Relaxed structures: K3Ta2NbO9

In K3Ta2NbO9, one O atom in 36 (site 2 of 4) was replaced by F or Cl. All runs used one cell of 60 atoms, in which the atoms and the lattice relaxed.

F substituting for O (site 2 of 4) in K3Ta2NbO9 (P4/mmm), 1 in 36, relaxed in PBEsol (Quantum ESPRESSO):
{"group": "I4/mmm", "cell": {"a": 7.96, "c": 24.102}, "sites": [["F", "2a", 0, 0, 0], ["K", "8h", 0.2492, 0.2492, 0], ["K", "16m", 0.2493, 0.2493, 0.3321], ["Nb", "4d", 0, 0.5, 0.25], ["Nb", "4e", 0, 0, 0.254], ["O", "2b", 0, 0, 0.5], ["O", "4c", 0, 0.5, 0], ["O", "4e", 0, 0, 0.1674], ["O", "4e", 0, 0, 0.3342], ["O", "8g", 0, 0.5, 0.166], ["O", "16n", 0, 0.248, 0.0825], ["O", "16n", 0, 0.2496, 0.2503], ["O", "16n", 0, 0.2499, 0.4169], ["Ta", "4e", 0, 0, 0.0902], ["Ta", "4e", 0, 0, 0.4179], ["Ta", "8g", 0, 0.5, 0.0833]]}

Cl substituting for O (site 2 of 4) in K3Ta2NbO9 (P4/mmm), 1 in 36, relaxed in PBEsol (Quantum ESPRESSO):
{"group": "I4/mmm", "cell": {"a": 7.956, "c": 24.478}, "sites": [["Cl", "2a", 0, 0, 0], ["K", "8h", 0.2445, 0.2445, 0.5], ["K", "16m", 0.2485, 0.2485, 0.3311], ["Nb", "4d", 0, 0.5, 0.25], ["Nb", "4e", 0, 0, 0.257], ["O", "2b", 0, 0, 0.5], ["O", "4c", 0, 0.5, 0], ["O", "4e", 0, 0, 0.1734], ["O", "4e", 0, 0, 0.3361], ["O", "8g", 0, 0.5, 0.1667], ["O", "16n", 0, 0.2486, 0.0882], ["O", "16n", 0, 0.2495, 0.2522], ["O", "16n", 0, 0.2499, 0.4174], ["Ta", "4e", 0, 0, 0.0981], ["Ta", "4e", 0, 0, 0.4183], ["Ta", "8g", 0, 0.5, 0.0843]]}
